Relaxed structures: MgO

In MgO, one O atom in 27 was replaced by N, F or Cl. All runs used one cell of 54 atoms, in which the atoms and the lattice relaxed.

N substituting for O in MgO (Fm-3m), 1 in 27, spin-polarized, relaxed in PBE (VASP):
{"group": "Fm-3m", "cell": {"a": 12.765}, "sites": [["Mg", "4a", 0, 0, 0], ["Mg", "24e", 0, 0, 0.3321], ["Mg", "32f", 0.1667, 0.1667, 0.3333], ["Mg", "48h", 0, 0.1666, 0.1666], ["N", "4b", 0, 0, 0.5], ["O", "24e", 0, 0, 0.1665], ["O", "32f", 0.1666, 0.1666, 0.1666], ["O", "48i", 0, 0.1675, 0.3325]]}

F substituting for O in MgO (Fm-3m), 1 in 27, relaxed in PBE (VASP):
{"group": "Fm-3m", "cell": {"a": 12.828}, "sites": [["F", "4b", 0, 0, 0.5], ["Mg", "4a", 0, 0, 0], ["Mg", "24e", 0, 0, 0.3253], ["Mg", "32f", 0.1668, 0.1668, 0.3332], ["Mg", "48h", 0, 0.1667, 0.1667], ["O", "24e", 0, 0, 0.1656], ["O", "32f", 0.1665, 0.1665, 0.1665], ["O", "48i", 0, 0.1654, 0.3346]]}

Cl substituting for O in MgO (Fm-3m), 1 in 27, relaxed in PBE (VASP):
{"group": "Fm-3m", "cell": {"a": 12.931}, "sites": [["Cl", "4b", 0, 0, 0.5], ["Mg", "4a", 0, 0, 0], ["Mg", "24e", 0, 0, 0.3166], ["Mg", "32f", 0.1669, 0.1669, 0.3331], ["Mg", "48h", 0, 0.1672, 0.1672], ["O", "24e", 0, 0, 0.1636], ["O", "32f", 0.1664, 0.1664, 0.1664], ["O", "48i", 0, 0.1666, 0.3334]]}
